AuTaO4 (P2/c)

This crystal was built from InTaO4 (P2/c) by replacing In by Au.

How was it computed?
PBE: plane-wave DFT (VASP), gave the structure
SevenNet-0: machine-learned potential, relaxed for itself
r2SCAN: meta-GGA DFT (VASP), at the PBE geometry

Computing times, on virtual CPUs of a shared server
Method | k-points | One run
PBE (VASP) | 7×5×6 | 3.2 min on 2 CPUs
r2SCAN (VASP) | 7×5×6 | 5.5 min on 4 CPUs
SevenNet-0 | n/a | under 1 s on 1 CPU
One run is the wall time to compute the 12-atom cell from scratch, at fixed geometry with those k-points, plus any analysis of its bands, orbitals and charges, which differs between methods.

A machine-learned potential finds that this structure, once disturbed, distorts and gains at least 106 meV per atom. The density of states is a broadened average over interpolated bands, and can be 20% or more from the value at the Fermi level itself.

Where are the atoms?
The crystal is monoclinic, P2/c (No. 13), with a = 4.854 Å, b = 6.141 Å, c = 5.225 Å, β = 94.6°. Its sites are O 4g (0.262, 0.356, 0.421), 4g (0.208, 0.103, 0.942); Au 2f (1/2, 0.668, 1/4); Ta 2e (0, 0.155, 1/4).

What does the calculation predict?
Method | Formation energy (eV/atom) | Volume per atom (Å³) | Bulk modulus (GPa) | Density of states within 0.4 eV of E_F (states/eV per atom)
PBE | −1.491 | 12.94 | n/a | 0.36
SevenNet-0 | −1.562 | 13.66 | 53 | n/a
r2SCAN | n/a | n/a | n/a | 0.29

It has no band gap in PBE, and the states at the Fermi level are mainly Au d and O p.

What is known of its stability?
At 0 K, SevenNet-0 finds it unstable, with imaginary vibration in a supercell of 48 atoms (down to 26i cm⁻¹).